Relaxed structures: PbSbO2Br

Films of PbSbO2Br with (100) faces were cut to different thicknesses. Each has the bulk's composition, and bare surfaces. Indices refer to the conventional cell of the ordered crystal (I4mm). The in-plane lattice was held at the bulk's, and all atoms relaxed.

PbSbO2Br (I4mm), relaxed in PBE (Quantum ESPRESSO):
{"group": "I4mm", "cell": {"a": 3.932, "c": 13.309}, "sites": [["Br", "2a", 0, 0, 0.9975], ["O", "4b", 0, 0.5, 0.2462], ["Pb", "2a", 0, 0, 0.3599], ["Sb", "2a", 0, 0, 0.6743]]}

The (100) surface of PbSbO2Br (I4mm), 3.9 Å film, relaxed in PBE (Quantum ESPRESSO):
10
Lattice="13.3105 0 0 0 3.9314 0 0 0 14.9664" pbc="T T F"
Pb 11.057 1.966 6.213
O 9.719 0 6.484
O 3.538 0 6.627
Sb 2.544 1.966 6.599
Br 0.085 0 7.222
Br 6.74 1.966 7.744
O 10.193 1.966 8.34
Sb 9.199 0 8.367
O 3.064 1.966 8.483
Pb 4.402 0 8.753

The (100) surface of PbSbO2Br (I4mm), 5.9 Å film, relaxed in PBE (Quantum ESPRESSO):
15
Lattice="13.3105 0 0 0 3.9314 0 0 0 16.9328" pbc="T T F"
O 3.155 0 6.353
Br 6.365 1.966 6.465
Pb 11.248 1.966 6.494
Sb 2.464 1.966 6.619
O 10.076 0 6.699
Pb 5.256 0 8.466
Sb 9.013 0 8.466
Br 13.304 0 8.466
O 3.241 1.966 8.466
O 10.023 1.966 8.466
O 10.076 0 10.234
Sb 2.464 1.966 10.313
Pb 11.248 1.966 10.439
Br 6.365 1.966 10.468
O 3.155 0 10.58

The (100) surface of PbSbO2Br (I4mm), 7.9 Å film, relaxed in PBE (Quantum ESPRESSO):
20
Lattice="13.3105 0 0 0 3.9314 0 0 0 18.8991" pbc="T T F"
Pb 11.125 1.966 6.279
O 9.902 0 6.446
Br 6.428 1.966 6.642
O 3.379 0 6.666
Sb 2.5 1.966 6.842
Br 0.014 0 7.887
Sb 8.949 0 8.215
O 9.935 1.966 8.25
Pb 4.994 0 8.452
O 3.315 1.966 8.646
O 9.971 0 10.254
Pb 11.649 1.966 10.447
O 3.279 0 10.649
Sb 2.293 1.966 10.684
Br 6.669 1.966 11.012
Sb 9.155 0 12.057
O 10.034 1.966 12.233
Br 13.084 0 12.257
O 3.247 1.966 12.453
Pb 4.47 0 12.62
